Computed properties of InSbS2 (C2/m)

This crystal was built from InBiSe2 (C2/m) by replacing Bi by Sb, then replacing Se by S.

The geometry is from HSE06 (VASP, 450 eV cutoff) under symmetry constraints. Values from r2SCAN (VASP) and the machine-learned potential PET-MAD-S 1.6 follow a separate relaxation.

Computing times, on virtual CPUs of a shared Intel Xeon server
Method | k-points | One run
HSE06 (VASP) | 4×3×4 | 12 min on 16 CPUs
r2SCAN (VASP) | 7×4×7 | 6.4 min on 1 CPU
MS2 (VASP) | 7×4×7 | 11 min on 1 CPU
sX-LDA (VASP) | 4×2×4 | 6.3 min on 8 CPUs
PET-MAD-S 1.6 | n/a | under 1 s on 1 CPU
One run is the wall time to compute the 8-atom cell from scratch, at fixed geometry with those k-points, plus any analysis of its bands, orbitals and charges, which differs between methods. Semilocal runs correct the energies, forces and stresses of HSE06 (VASP) for a coarse k-mesh, and a single run's time leaves them out.

A machine-learned potential finds that this structure, once disturbed, distorts and gains at least 24 meV per atom. Spin-orbit coupling is left out of the properties listed below, though the crystal holds Sb. The formation energy's elemental references include the S8 molecule. The HSE06 k-mesh is coarse, which can put its gap about 0.05 eV off.

The crystal is monoclinic (C2/m). Its primitive cell in extended XYZ format, in Å:
8
Lattice="0 3.9457 0 -0.057 0 6.5238 8.3059 -1.9728 0.5306" pbc="T T T"
S 1.442 0 4.321
S 6.807 1.973 2.734
S 6.914 0 5.898
S 1.334 1.973 1.157
In 0 0 0
In -0.029 1.973 3.262
Sb 3.938 0 4.567
Sb 4.311 1.973 2.487

In has 6 S at 2.51 to 2.68 Å.

At 0 K, SOGGA in the program VASP finds it unstable, with imaginary vibration at the zone centre (down to 53i cm⁻¹).

Property | HSE06 | r2SCAN | PET-MAD-S 1.6
Band gap (eV) | 0.99 | 0.59 | n/a
Formation energy (eV/atom) | −0.416 | −0.504 | −0.516
Volume per atom (Å³) | 26.74 | 26.80 | 26.86
Bulk modulus (GPa) | n/a | n/a | 35
Harmonic-mean electron mass (m_e) | n/a | 0.178 | n/a
Highest TO phonon at Γ (cm⁻¹) | n/a | n/a | 335

In HSE06 the gap is indirect; the conduction edge is mainly Sb p, In s and S s. Local-orbital LDA in the program SIESTA disagrees on the band gap, giving 0.03 eV. PBEsol in the program VASP disagrees on the band gap, giving 0.06 eV.